Relaxed structures: LaCuIrGe2

In LaCuIrGe2, one Ir atom in 5 was replaced by Co, Rh or Pd. All runs used one cell of 25 atoms, in which the atoms and the lattice relaxed.

LaCuIrGe2 (I-4m2), relaxed in PBEsol:
{"group": "I-4m2", "cell": {"a": 4.174, "c": 10.401}, "sites": [["Cu", "2c", 0, 0.5, 0.25], ["Ge", "4e", 0, 0, 0.3749], ["Ir", "2d", 0, 0.5, 0.75], ["La", "2a", 0, 0, 0]]}

LaCuIrGe2 (I-4m2), relaxed in r2SCAN+rVV10:
{"group": "I-4m2", "cell": {"a": 4.205, "c": 10.392}, "sites": [["Cu", "2c", 0, 0.5, 0.25], ["Ge", "4e", 0, 0, 0.3736], ["Ir", "2d", 0, 0.5, 0.75], ["La", "2a", 0, 0, 0]]}

LaCuIrGe2 (I-4m2), relaxed in HSE03:
{"group": "I-4m2", "cell": {"a": 4.23, "c": 10.379}, "sites": [["Cu", "2c", 0, 0.5, 0.25], ["Ge", "4e", 0, 0, 0.3735], ["Ir", "2d", 0, 0.5, 0.75], ["La", "2a", 0, 0, 0]]}

LaCuIrGe2 (I-4m2), relaxed in HSE06:
{"group": "I-4m2", "cell": {"a": 4.23, "c": 10.355}, "sites": [["Cu", "2c", 0, 0.5, 0.25], ["Ge", "4e", 0, 0, 0.3733], ["Ir", "2d", 0, 0.5, 0.75], ["La", "2a", 0, 0, 0]]}

Co substituting for Ir in LaCuIrGe2 (I-4m2), 1 in 5, spin-polarized, relaxed in r2SCAN:
{"group": "I-4", "cell": {"a": 9.467, "c": 10.32}, "sites": [["Co", "2c", 0, 0.5, 0.25], ["Cu", "2d", 0, 0.5, 0.75], ["Cu", "8g", 0.1009, 0.7994, 0.2494], ["Ge", "4e", 0, 0, 0.1283], ["Ge", "8g", 0.0987, 0.3015, 0.3703], ["Ge", "8g", 0.1015, 0.301, 0.6261], ["Ir", "8g", 0.0955, 0.7983, 0.7499], ["La", "2b", 0, 0, 0.5], ["La", "8g", 0.1005, 0.3004, 0.0016]]}

Co substituting for Ir in LaCuIrGe2 (I-4m2), 1 in 5, spin-polarized, relaxed in PBEsol:
{"group": "I-4", "cell": {"a": 9.335, "c": 10.297}, "sites": [["Co", "2c", 0, 0.5, 0.25], ["Cu", "2d", 0, 0.5, 0.75], ["Cu", "8g", 0.1023, 0.8019, 0.2502], ["Ge", "4e", 0, 0, 0.126], ["Ge", "8g", 0.0957, 0.3071, 0.3693], ["Ge", "8g", 0.0993, 0.301, 0.6232], ["Ir", "8g", 0.1008, 0.7993, 0.7492], ["La", "2b", 0, 0, 0.5], ["La", "8g", 0.1009, 0.2999, 0.0009]]}

Co substituting for Ir in LaCuIrGe2 (I-4m2), 1 in 5, spin-polarized, relaxed in r2SCAN+rVV10:
{"group": "I-4", "cell": {"a": 9.427, "c": 10.282}, "sites": [["Co", "2c", 0, 0.5, 0.25], ["Cu", "2d", 0, 0.5, 0.75], ["Cu", "8g", 0.1013, 0.7998, 0.2494], ["Ge", "4e", 0, 0, 0.1276], ["Ge", "8g", 0.0983, 0.302, 0.3705], ["Ge", "8g", 0.1012, 0.3009, 0.6253], ["Ir", "8g", 0.0961, 0.7983, 0.75], ["La", "2b", 0, 0, 0.5], ["La", "8g", 0.1005, 0.3004, 0.0017]]}

Co substituting for Ir in LaCuIrGe2 (I-4m2), 1 in 5, spin-polarized, relaxed in HSE03:
{"group": "I-4", "cell": {"a": 9.536, "c": 10.229}, "sites": [["Co", "2c", 0, 0.5, 0.25], ["Cu", "2d", 0, 0.5, 0.75], ["Cu", "8g", 0.1022, 0.7993, 0.2491], ["Ge", "4e", 0, 0, 0.1292], ["Ge", "8g", 0.1009, 0.2957, 0.3717], ["Ge", "8g", 0.1022, 0.3014, 0.6255], ["Ir", "8g", 0.0918, 0.7965, 0.7513], ["La", "2b", 0, 0, 0.5], ["La", "8g", 0.1006, 0.2998, 0.0017]]}

Rh substituting for Ir in LaCuIrGe2 (I-4m2), 1 in 5, relaxed in r2SCAN:
{"group": "I-4", "cell": {"a": 9.451, "c": 10.404}, "sites": [["Cu", "2d", 0, 0.5, 0.75], ["Cu", "8g", 0.0997, 0.7993, 0.2499], ["Ge", "4e", 0, 0, 0.1279], ["Ge", "8g", 0.0993, 0.3013, 0.3738], ["Ge", "8g", 0.0993, 0.2995, 0.6276], ["Ir", "8g", 0.1018, 0.8004, 0.7499], ["La", "2b", 0, 0, 0.5], ["La", "8g", 0.1, 0.2996, 0.9991], ["Rh", "2c", 0, 0.5, 0.25]]}

Rh substituting for Ir in LaCuIrGe2 (I-4m2), 1 in 5, relaxed in PBEsol:
{"group": "I-4", "cell": {"a": 9.339, "c": 10.38}, "sites": [["Cu", "2d", 0, 0.5, 0.75], ["Cu", "8g", 0.0997, 0.7997, 0.2499], ["Ge", "4e", 0, 0, 0.1257], ["Ge", "8g", 0.0991, 0.3019, 0.3756], ["Ge", "8g", 0.0991, 0.2995, 0.6256], ["Ir", "8g", 0.1021, 0.8006, 0.7499], ["La", "2b", 0, 0, 0.5], ["La", "8g", 0.1001, 0.2995, 0.9991], ["Rh", "2c", 0, 0.5, 0.25]]}

Rh substituting for Ir in LaCuIrGe2 (I-4m2), 1 in 5, relaxed in r2SCAN+rVV10:
{"group": "I-4", "cell": {"a": 9.41, "c": 10.369}, "sites": [["Cu", "2d", 0, 0.5, 0.75], ["Cu", "8g", 0.0996, 0.7994, 0.2498], ["Ge", "4e", 0, 0, 0.1272], ["Ge", "8g", 0.0992, 0.3015, 0.3745], ["Ge", "8g", 0.0992, 0.2995, 0.627], ["Ir", "8g", 0.102, 0.8005, 0.75], ["La", "2b", 0, 0, 0.5], ["La", "8g", 0.1001, 0.2996, 0.9991], ["Rh", "2c", 0, 0.5, 0.25]]}

Rh substituting for Ir in LaCuIrGe2 (I-4m2), 1 in 5, relaxed in HSE03:
{"group": "I-4", "cell": {"a": 9.463, "c": 10.362}, "sites": [["Cu", "2d", 0, 0.5, 0.75], ["Cu", "8g", 0.0994, 0.7995, 0.2499], ["Ge", "4e", 0, 0, 0.1272], ["Ge", "8g", 0.0991, 0.2993, 0.6271], ["Ge", "8g", 0.0993, 0.3016, 0.3746], ["Ir", "8g", 0.1022, 0.8006, 0.7501], ["La", "2b", 0, 0, 0.5], ["La", "8g", 0.1001, 0.2996, 0.9989], ["Rh", "2c", 0, 0.5, 0.25]]}

Rh substituting for Ir in LaCuIrGe2 (I-4m2), 1 in 5, relaxed in HSE06:
{"group": "I-4", "cell": {"a": 9.457, "c": 10.347}, "sites": [["Cu", "2d", 0, 0.5, 0.75], ["Cu", "8g", 0.0994, 0.7995, 0.2499], ["Ge", "4e", 0, 0, 0.1272], ["Ge", "8g", 0.099, 0.2993, 0.6272], ["Ge", "8g", 0.0993, 0.3017, 0.3746], ["Ir", "8g", 0.1024, 0.8006, 0.7501], ["La", "2b", 0, 0, 0.5], ["La", "8g", 0.1, 0.2996, 0.9988], ["Rh", "2c", 0, 0.5, 0.25]]}

Pd substituting for Ir in LaCuIrGe2 (I-4m2), 1 in 5, relaxed in r2SCAN:
{"group": "I-4", "cell": {"a": 9.541, "c": 10.272}, "sites": [["Cu", "2d", 0, 0.5, 0.75], ["Cu", "8g", 0.1045, 0.8008, 0.2496], ["Ge", "4e", 0, 0, 0.1305], ["Ge", "8g", 0.1014, 0.2934, 0.3708], ["Ge", "8g", 0.1015, 0.3018, 0.6245], ["Ir", "8g", 0.0926, 0.7959, 0.7517], ["La", "2b", 0, 0, 0.5], ["La", "8g", 0.1004, 0.2995, 0.0019], ["Pd", "2c", 0, 0.5, 0.25]]}

Pd substituting for Ir in LaCuIrGe2 (I-4m2), 1 in 5, relaxed in PBEsol:
{"group": "I-4", "cell": {"a": 9.391, "c": 10.312}, "sites": [["Cu", "2d", 0, 0.5, 0.75], ["Cu", "8g", 0.1015, 0.8009, 0.2497], ["Ge", "4e", 0, 0, 0.1267], ["Ge", "8g", 0.0995, 0.3003, 0.625], ["Ge", "8g", 0.1004, 0.2977, 0.3756], ["Ir", "8g", 0.0992, 0.7991, 0.7512], ["La", "2b", 0, 0, 0.5], ["La", "8g", 0.1, 0.2996, 0], ["Pd", "2c", 0, 0.5, 0.25]]}

Pd substituting for Ir in LaCuIrGe2 (I-4m2), 1 in 5, relaxed in r2SCAN+rVV10:
{"group": "I-4", "cell": {"a": 9.472, "c": 10.284}, "sites": [["Cu", "2d", 0, 0.5, 0.75], ["Cu", "8g", 0.1023, 0.8007, 0.2495], ["Ge", "4e", 0, 0, 0.1285], ["Ge", "8g", 0.1004, 0.3009, 0.6256], ["Ge", "8g", 0.1011, 0.2959, 0.3737], ["Ir", "8g", 0.0965, 0.7981, 0.7513], ["La", "2b", 0, 0, 0.5], ["La", "8g", 0.1001, 0.2998, 0.0009], ["Pd", "2c", 0, 0.5, 0.25]]}

Pd substituting for Ir in LaCuIrGe2 (I-4m2), 1 in 5, relaxed in HSE03:
{"group": "I-4", "cell": {"a": 9.579, "c": 10.205}, "sites": [["Cu", "2d", 0, 0.5, 0.75], ["Cu", "8g", 0.1056, 0.8007, 0.2494], ["Ge", "4e", 0, 0, 0.1308], ["Ge", "8g", 0.1017, 0.2913, 0.37], ["Ge", "8g", 0.1021, 0.3022, 0.6235], ["Ir", "8g", 0.0902, 0.7947, 0.7523], ["La", "2b", 0, 0, 0.5], ["La", "8g", 0.1008, 0.2994, 0.0023], ["Pd", "2c", 0, 0.5, 0.25]]}

Pd substituting for Ir in LaCuIrGe2 (I-4m2), 1 in 5, relaxed in HSE06:
{"group": "I-4", "cell": {"a": 9.579, "c": 10.185}, "sites": [["Cu", "2d", 0, 0.5, 0.75], ["Cu", "8g", 0.1065, 0.8007, 0.2493], ["Ge", "4e", 0, 0, 0.1313], ["Ge", "8g", 0.1015, 0.2906, 0.3694], ["Ge", "8g", 0.1022, 0.3024, 0.6231], ["Ir", "8g", 0.0893, 0.7942, 0.7525], ["La", "2b", 0, 0, 0.5], ["La", "8g", 0.101, 0.2992, 0.0025], ["Pd", "2c", 0, 0.5, 0.25]]}
